Relaxed structures: Sn2Ge3Se2Te3

In Sn2Ge3Se2Te3, every Ge atom was replaced by Cd, Hg or Pb. Each began in the structure of Sn2Ge3Se2Te3, and the atoms and the lattice relaxed within its symmetry.

Sn2Ge3Se2Te3 (R3m), relaxed in r2SCAN+rVV10:
{"group": "R3m", "cell": {"a": 4.183, "c": 53.949}, "sites": [["Ge", "3a", 0, 0, 0.2038], ["Ge", "3a", 0, 0, 0.5955], ["Ge", "3a", 0, 0, 0.9949], ["Se", "3a", 0, 0, 0.6977], ["Se", "3a", 0, 0, 0.9059], ["Sn", "3a", 0, 0, 0.3914], ["Sn", "3a", 0, 0, 0.7996], ["Te", "3a", 0, 0, 0.1008], ["Te", "3a", 0, 0, 0.3008], ["Te", "3a", 0, 0, 0.5096]]}

Sn2Cd3Se2Te3 (R3m), unstable to distortion according to a learned potential, relaxed in r2SCAN+rVV10:
{"group": "R3m", "cell": {"a": 4.249, "c": 51.95}, "sites": [["Cd", "3a", 0, 0, 0.0012], ["Cd", "3a", 0, 0, 0.401], ["Cd", "3a", 0, 0, 0.7934], ["Se", "3a", 0, 0, 0.0984], ["Se", "3a", 0, 0, 0.3049], ["Sn", "3a", 0, 0, 0.1978], ["Sn", "3a", 0, 0, 0.6057], ["Te", "3a", 0, 0, 0.4948], ["Te", "3a", 0, 0, 0.701], ["Te", "3a", 0, 0, 0.9019]]}

Sn2Hg3Se2Te3 (R3m), unstable to distortion according to a learned potential, relaxed in r2SCAN+rVV10:
{"group": "R3m", "cell": {"a": 4.267, "c": 51.805}, "sites": [["Hg", "3a", 0, 0, 0.2071], ["Hg", "3a", 0, 0, 0.5989], ["Hg", "3a", 0, 0, 0.9971], ["Se", "3a", 0, 0, 0.6979], ["Se", "3a", 0, 0, 0.9011], ["Sn", "3a", 0, 0, 0.3941], ["Sn", "3a", 0, 0, 0.8022], ["Te", "3a", 0, 0, 0.0989], ["Te", "3a", 0, 0, 0.2994], ["Te", "3a", 0, 0, 0.5033]]}

Sn2Pb3Se2Te3 (R3m), relaxed in r2SCAN:
{"group": "R3m", "cell": {"a": 4.473, "c": 54.809}, "sites": [["Pb", "3a", 0, 0, 0.0027], ["Pb", "3a", 0, 0, 0.2015], ["Pb", "3a", 0, 0, 0.5978], ["Se", "3a", 0, 0, 0.7021], ["Se", "3a", 0, 0, 0.9007], ["Sn", "3a", 0, 0, 0.3972], ["Sn", "3a", 0, 0, 0.7984], ["Te", "3a", 0, 0, 0.0987], ["Te", "3a", 0, 0, 0.3012], ["Te", "3a", 0, 0, 0.4997]]}

Sn2Pb3Se2Te3 (R3m), relaxed in r2SCAN+rVV10:
{"group": "R3m", "cell": {"a": 4.447, "c": 54.393}, "sites": [["Pb", "3a", 0, 0, 0.0032], ["Pb", "3a", 0, 0, 0.2021], ["Pb", "3a", 0, 0, 0.5983], ["Se", "3a", 0, 0, 0.7015], ["Se", "3a", 0, 0, 0.9001], ["Sn", "3a", 0, 0, 0.3976], ["Sn", "3a", 0, 0, 0.7989], ["Te", "3a", 0, 0, 0.0983], ["Te", "3a", 0, 0, 0.3008], ["Te", "3a", 0, 0, 0.4993]]}

Sn2Cd3Se2Te3 (R3m), held on the lattice of Sn2Ge3Se2Te3, relaxed in r2SCAN:
{"group": "R3m", "cell": {"a": 4.196, "c": 55.396}, "sites": [["Cd", "3a", 0, 0, 0.2076], ["Cd", "3a", 0, 0, 0.6], ["Cd", "3a", 0, 0, 0.9994], ["Se", "3a", 0, 0, 0.6942], ["Se", "3a", 0, 0, 0.9009], ["Sn", "3a", 0, 0, 0.395], ["Sn", "3a", 0, 0, 0.8027], ["Te", "3a", 0, 0, 0.0973], ["Te", "3a", 0, 0, 0.2984], ["Te", "3a", 0, 0, 0.5044]]}

Sn2Cd3Se2Te3 (R3m), held on the lattice of Sn2Ge3Se2Te3, relaxed in PBEsol:
{"group": "R3m", "cell": {"a": 4.172, "c": 52.227}, "sites": [["Cd", "3a", 0, 0, 0.0014], ["Cd", "3a", 0, 0, 0.401], ["Cd", "3a", 0, 0, 0.7932], ["Se", "3a", 0, 0, 0.0984], ["Se", "3a", 0, 0, 0.305], ["Sn", "3a", 0, 0, 0.1976], ["Sn", "3a", 0, 0, 0.6059], ["Te", "3a", 0, 0, 0.4946], ["Te", "3a", 0, 0, 0.701], ["Te", "3a", 0, 0, 0.9018]]}

Sn2Cd3Se2Te3 (R3m), held on the lattice of Sn2Ge3Se2Te3, relaxed in r2SCAN+rVV10:
{"group": "R3m", "cell": {"a": 4.183, "c": 54.004}, "sites": [["Cd", "3a", 0, 0, 0.0013], ["Cd", "3a", 0, 0, 0.4008], ["Cd", "3a", 0, 0, 0.7932], ["Se", "3a", 0, 0, 0.0985], ["Se", "3a", 0, 0, 0.3051], ["Sn", "3a", 0, 0, 0.1976], ["Sn", "3a", 0, 0, 0.6055], ["Te", "3a", 0, 0, 0.4949], ["Te", "3a", 0, 0, 0.7012], ["Te", "3a", 0, 0, 0.902]]}
